Relaxed structures: AgCuAl6

In AgCuAl6, every Ag atom was replaced by Rh, Ir or Pt. Each began in the structure of AgCuAl6, and the atoms and the lattice relaxed within its symmetry.

RhCuAl6 (P4/mmm), relaxed in r2SCAN:
{"group": "P4/mmm", "cell": {"a": 5.458, "c": 3.881}, "sites": [["Al", "2f", 0, 0.5, 0], ["Al", "4k", 0.252, 0.252, 0.5], ["Cu", "1c", 0.5, 0.5, 0], ["Rh", "1a", 0, 0, 0]]}

RhCuAl6 (P4/mmm), relaxed in PBEsol:
{"group": "P4/mmm", "cell": {"a": 5.461, "c": 3.878}, "sites": [["Al", "2f", 0, 0.5, 0], ["Al", "4k", 0.252, 0.252, 0.5], ["Cu", "1c", 0.5, 0.5, 0], ["Rh", "1a", 0, 0, 0]]}
